Relaxed structures: W2Mo5N7

In W2Mo5N7, every Mo atom was replaced by Al, V or Cr. Each began in the structure of W2Mo5N7, and the atoms and the lattice relaxed within its symmetry.

W2Al5N7 (P-6m2), unstable to distortion according to a learned potential, relaxed in PBEsol (VASP):
{"group": "P-6m2", "cell": {"a": 2.821, "c": 18.86}, "sites": [["Al", "1b", 0, 0, 0.5], ["Al", "2g", 0, 0, 0.0671], ["Al", "2g", 0, 0, 0.2022], ["N", "1e", "2/3", "1/3", 0], ["N", "2i", "2/3", "1/3", 0.1404], ["N", "2i", "2/3", "1/3", 0.2786], ["N", "2i", "2/3", "1/3", 0.4258], ["W", "2g", 0, 0, 0.3514]]}

W2V5N7 (P-6m2), relaxed in r2SCAN (VASP):
{"group": "P-6m2", "cell": {"a": 2.789, "c": 18.872}, "sites": [["N", "1e", "2/3", "1/3", 0], ["N", "2i", "2/3", "1/3", 0.1397], ["N", "2i", "2/3", "1/3", 0.2801], ["N", "2i", "2/3", "1/3", 0.4289], ["V", "1b", 0, 0, 0.5], ["V", "2g", 0, 0, 0.0694], ["V", "2g", 0, 0, 0.2079], ["W", "2g", 0, 0, 0.3542]]}

W2V5N7 (P-6m2), relaxed in PBEsol (VASP):
{"group": "P-6m2", "cell": {"a": 2.772, "c": 18.76}, "sites": [["N", "1e", "2/3", "1/3", 0], ["N", "2i", "2/3", "1/3", 0.1394], ["N", "2i", "2/3", "1/3", 0.2794], ["N", "2i", "2/3", "1/3", 0.4292], ["V", "1b", 0, 0, 0.5], ["V", "2g", 0, 0, 0.0694], ["V", "2g", 0, 0, 0.208], ["W", "2g", 0, 0, 0.3541]]}

W2Cr5N7 (P-6m2), relaxed in PBEsol (VASP):
{"group": "P-6m2", "cell": {"a": 2.737, "c": 18.503}, "sites": [["Cr", "1b", 0, 0, 0.5], ["Cr", "2g", 0, 0, 0.0688], ["Cr", "2g", 0, 0, 0.2054], ["N", "1e", "2/3", "1/3", 0], ["N", "2i", "2/3", "1/3", 0.137], ["N", "2i", "2/3", "1/3", 0.2762], ["N", "2i", "2/3", "1/3", 0.4291], ["W", "2g", 0, 0, 0.3529]]}

W2Al5N7 (P-6m2), held on the lattice of W2Mo5N7, relaxed in r2SCAN (VASP):
{"group": "P-6m2", "cell": {"a": 2.865, "c": 20.024}, "sites": [["Al", "1b", 0, 0, 0.5], ["Al", "2g", 0, 0, 0.0646], ["Al", "2g", 0, 0, 0.1943], ["N", "1e", "2/3", "1/3", 0], ["N", "2i", "2/3", "1/3", 0.1316], ["N", "2i", "2/3", "1/3", 0.2608], ["N", "2i", "2/3", "1/3", 0.3954], ["W", "2g", 0, 0, 0.333]]}

W2Al5N7 (P-6m2), held on the lattice of W2Mo5N7, relaxed in PBEsol (VASP):
{"group": "P-6m2", "cell": {"a": 2.848, "c": 19.889}, "sites": [["Al", "1b", 0, 0, 0.5], ["Al", "2g", 0, 0, 0.0652], ["Al", "2g", 0, 0, 0.1964], ["N", "1e", "2/3", "1/3", 0], ["N", "2i", "2/3", "1/3", 0.1349], ["N", "2i", "2/3", "1/3", 0.2669], ["N", "2i", "2/3", "1/3", 0.4018], ["W", "2g", 0, 0, 0.3378]]}
